Relaxed structures: Sn3SiGe4

In Sn3SiGe4, every Sn atom was replaced by C or Pb. Each began in the structure of Sn3SiGe4, and the atoms and the lattice relaxed within its symmetry.

Sn3SiGe4 (Amm2), relaxed in r2SCAN (our DFT code):
{"group": "Amm2", "cell": {"a": 4.23, "b": 8.467, "c": 12.03}, "sites": [["Ge", "2b", 0.5, 0, 0.1338], ["Ge", "2b", 0.5, 0, 0.6218], ["Ge", "4e", 0.5, 0.2496, 0.2417], ["Si", "2a", 0, 0, 0.5083], ["Sn", "2a", 0, 0, 0.0084], ["Sn", "4d", 0, 0.2388, 0.3721]]}

Sn3SiGe4 (Amm2), relaxed in PBEsol (our DFT code):
{"group": "Amm2", "cell": {"a": 4.216, "b": 8.457, "c": 12.01}, "sites": [["Ge", "2b", 0.5, 0, 0.1343], ["Ge", "2b", 0.5, 0, 0.6217], ["Ge", "4e", 0.5, 0.2499, 0.7414], ["Si", "2a", 0, 0, 0.5088], ["Sn", "2a", 0, 0, 0.0078], ["Sn", "4d", 0, 0.2379, 0.3723]]}

Sn3SiGe4 (Amm2), relaxed in AM05 (VASP):
{"group": "Amm2", "cell": {"a": 4.234, "b": 8.491, "c": 12.056}, "sites": [["Ge", "2b", 0.5, 0, 0.1339], ["Ge", "2b", 0.5, 0, 0.6217], ["Ge", "4e", 0.5, 0.25, 0.2417], ["Si", "2a", 0, 0, 0.5086], ["Sn", "2a", 0, 0, 0.0078], ["Sn", "4d", 0, 0.2383, 0.3724]]}

Sn3SiGe4 (Amm2), relaxed in MS-PBEl (VASP):
{"group": "Amm2", "cell": {"a": 4.235, "b": 8.5, "c": 12.092}, "sites": [["Ge", "2b", 0.5, 0, 0.1284], ["Ge", "2b", 0.5, 0, 0.6271], ["Ge", "4e", 0.5, 0.2444, 0.2414], ["Si", "2a", 0, 0, 0.5129], ["Sn", "2a", 0, 0, 0.0035], ["Sn", "4d", 0, 0.2347, 0.3726]]}

Sn3SiGe4 (Amm2), relaxed in optB88-vdW (SIESTA):
{"group": "Amm2", "cell": {"a": 4.31, "b": 8.646, "c": 12.27}, "sites": [["Ge", "2b", 0.5, 0, 0.1338], ["Ge", "2b", 0.5, 0, 0.6216], ["Ge", "4e", 0.5, 0.2499, 0.7419], ["Si", "2a", 0, 0, 0.5083], ["Sn", "2a", 0, 0, 0.0074], ["Sn", "4d", 0, 0.2382, 0.3725]]}

Pb3SiGe4 (Amm2), relaxed in PBEsol (our DFT code):
{"group": "Amm2", "cell": {"a": 4.308, "b": 8.594, "c": 12.424}, "sites": [["Ge", "2b", 0.5, 0, 0.138], ["Ge", "2b", 0.5, 0, 0.621], ["Ge", "4e", 0.5, 0.2493, 0.7381], ["Pb", "2a", 0, 0, 0.0108], ["Pb", "4d", 0, 0.2338, 0.3704], ["Si", "2a", 0, 0, 0.5132]]}

Pb3SiGe4 (Amm2), relaxed in AM05 (VASP):
{"group": "Amm2", "cell": {"a": 4.326, "b": 8.638, "c": 12.496}, "sites": [["Ge", "2b", 0.5, 0, 0.1378], ["Ge", "2b", 0.5, 0, 0.621], ["Ge", "4e", 0.5, 0.2495, 0.7381], ["Pb", "2a", 0, 0, 0.01], ["Pb", "4d", 0, 0.235, 0.3708], ["Si", "2a", 0, 0, 0.5133]]}

Pb3SiGe4 (Amm2), relaxed in MS-PBEl (VASP):
{"group": "Amm2", "cell": {"a": 4.29, "b": 8.659, "c": 12.496}, "sites": [["Ge", "2b", 0.5, 0, 0.1349], ["Ge", "2b", 0.5, 0, 0.6247], ["Ge", "4e", 0.5, 0.2453, 0.2381], ["Pb", "2a", 0, 0, 0.0062], ["Pb", "4d", 0, 0.2307, 0.3712], ["Si", "2a", 0, 0, 0.5156]]}

Pb3SiGe4 (Amm2), relaxed in optB88-vdW (SIESTA):
{"group": "Amm2", "cell": {"a": 4.398, "b": 8.803, "c": 12.765}, "sites": [["Ge", "2b", 0.5, 0, 0.1378], ["Ge", "2b", 0.5, 0, 0.6211], ["Ge", "4e", 0.5, 0.25, 0.2383], ["Pb", "2a", 0, 0, 0.01], ["Pb", "4d", 0, 0.2338, 0.3707], ["Si", "2a", 0, 0, 0.5132]]}

Pb3SiGe4 (Amm2), held on the lattice of Sn3SiGe4, relaxed in r2SCAN (our DFT code):
{"group": "Amm2", "cell": {"a": 4.23, "b": 8.468, "c": 12.03}, "sites": [["Ge", "2b", 0.5, 0, 0.1375], ["Ge", "2b", 0.5, 0, 0.6218], ["Ge", "4e", 0.5, 0.2491, 0.7378], ["Pb", "2a", 0, 0, 0.0096], ["Pb", "4d", 0, 0.2328, 0.3706], ["Si", "2a", 0, 0, 0.5144]]}

Pb3SiGe4 (Amm2), held on the lattice of Sn3SiGe4, relaxed in PBEsol (our DFT code):
{"group": "Amm2", "cell": {"a": 4.216, "b": 8.457, "c": 12.01}, "sites": [["Ge", "2b", 0.5, 0, 0.1372], ["Ge", "2b", 0.5, 0, 0.6224], ["Ge", "4e", 0.5, 0.2492, 0.7376], ["Pb", "2a", 0, 0, 0.0085], ["Pb", "4d", 0, 0.2312, 0.3707], ["Si", "2a", 0, 0, 0.5155]]}

Pb3SiGe4 (Amm2), held on the lattice of Sn3SiGe4, relaxed in optB88-vdW (SIESTA):
{"group": "Amm2", "cell": {"a": 4.311, "b": 8.646, "c": 12.269}, "sites": [["Ge", "2b", 0.5, 0, 0.1367], ["Ge", "2b", 0.5, 0, 0.6226], ["Ge", "4e", 0.5, 0.2498, 0.7379], ["Pb", "2a", 0, 0, 0.0078], ["Pb", "4d", 0, 0.2315, 0.3709], ["Si", "2a", 0, 0, 0.5153]]}
